Relaxed structures: Sn2Ge3SiN8

One point defect at a time was put into Sn2Ge3SiN8: N vacancy (site 3 of 6); Ge vacancy (6-fold site); Sn vacancy (4-fold site). The perfect cell has 28 atoms. Its lattice was held, and the atoms relaxed.

A neutral N vacancy (site 3 of 6) in Sn2Ge3SiN8 (Cm), 28-atom cell, relaxed in PBEsol:
27
Lattice="0 -5.9423 0 -5.147 2.9712 -0.0015 1.713 -2.9712 -9.85" pbc="T T T"
N -2.584 -4.648 -9.436
N 0.154 -2.971 -9.377
N -2.584 -1.295 -9.436
Sn -1.726 -2.971 -8.637
Sn -3.41 0 -7.959
Ge 0.041 -5.942 -7.35
N 0.883 -7.552 -6.55
N -1.77 -5.942 -6.602
N 0.883 -4.332 -6.55
N -1.651 -2.971 -6.576
Ge -2.55 -4.458 -5.534
Si 0.012 -2.971 -5.533
Ge -2.55 -1.485 -5.534
N -0.875 -4.274 -4.479
N -3.246 -2.971 -4.453
N -0.875 -1.668 -4.479
N -3.441 0 -4.381
Sn 0.012 -5.942 -3.814
Sn -1.704 -2.971 -3.071
Ge -3.46 0 -2.44
N -0.038 -5.942 -1.712
N -2.623 -4.331 -1.681
N -0.08 -2.971 -1.703
N -2.623 -1.611 -1.681
Si -3.62 -2.971 -0.779
Ge -0.868 -4.474 -0.636
Ge -0.868 -1.469 -0.636

A neutral Sn vacancy (4-fold site) in Sn2Ge3SiN8 (Cm), 28-atom cell, spin-polarized, relaxed in PBEsol:
27
Lattice="0 -5.9423 0 -5.147 2.9712 -0.0015 1.713 -2.9712 -9.85" pbc="T T T"
N -2.628 -4.674 -9.466
N -2.628 -1.268 -9.466
N -0.074 -5.942 -9.372
N 0.153 -2.971 -9.4
Sn -3.445 0 -7.98
Ge -0.018 -5.942 -7.378
N -1.785 -5.942 -6.655
N 0.854 -7.514 -6.623
N 0.854 -4.371 -6.623
N -1.622 -2.971 -6.435
Ge -2.555 -4.451 -5.558
Ge -2.555 -1.491 -5.558
Si 0.002 -2.971 -5.528
N -0.866 -4.294 -4.479
N -3.258 -2.971 -4.471
N -0.866 -1.648 -4.479
N -3.472 0 -4.435
Sn 0.022 -5.942 -3.741
Sn -1.71 -2.971 -3.074
Ge -3.454 0 -2.378
N 0.059 -5.942 -1.707
N -2.591 -4.364 -1.711
N -0.086 -2.971 -1.714
N -2.591 -1.579 -1.711
Ge -0.883 -4.466 -0.581
Si -3.482 -2.971 -0.631
Ge -0.883 -1.477 -0.581
